Relaxed structures: CuInGeS4

Biaxial strain was applied to CuInGeS4 in the (001) plane. Positive strain is tensile. The atoms and the rest of the lattice relaxed, so that the only stress is the imposed one.

CuInGeS4 (I-4), -2.4% biaxial strain in the (001) plane, relaxed in PBE (GPAW):
{"group": "I-4", "cell": {"a": 5.494, "c": 10.506}, "sites": [["Cu", "2a", 0, 0, 0], ["Ge", "2c", 0, 0.5, 0.25], ["In", "2b", 0, 0, 0.5], ["S", "8g", 0.2313, 0.7609, 0.135]]}

CuInGeS4 (I-4), -1.2% biaxial strain in the (001) plane, relaxed in PBE (GPAW):
{"group": "I-4", "cell": {"a": 5.562, "c": 10.368}, "sites": [["Cu", "2a", 0, 0, 0], ["Ge", "2c", 0, 0.5, 0.25], ["In", "2b", 0, 0, 0.5], ["S", "8g", 0.2293, 0.7583, 0.1344]]}

CuInGeS4 (I-4), +1.2% biaxial strain in the (001) plane, relaxed in PBE (GPAW):
{"group": "I-4", "cell": {"a": 5.697, "c": 10.088}, "sites": [["Cu", "2a", 0, 0, 0], ["Ge", "2c", 0, 0.5, 0.25], ["In", "2b", 0, 0, 0.5], ["S", "8g", 0.2255, 0.7533, 0.1332]]}

CuInGeS4 (I-4), +2.4% biaxial strain in the (001) plane, relaxed in PBE (GPAW):
{"group": "I-4", "cell": {"a": 5.764, "c": 9.946}, "sites": [["Cu", "2a", 0, 0, 0], ["Ge", "2c", 0, 0.5, 0.25], ["In", "2b", 0, 0, 0.5], ["S", "8g", 0.2236, 0.7508, 0.1325]]}

CuInGeS4 (I-4), +2.4% biaxial strain in the (001) plane, other dimensions held, relaxed in PBE (GPAW):
{"group": "I-4", "cell": {"a": 5.764, "c": 10.228}, "sites": [["Cu", "2a", 0, 0, 0], ["Ge", "2c", 0, 0.5, 0.25], ["In", "2b", 0, 0, 0.5], ["S", "8g", 0.2216, 0.7484, 0.1311]]}
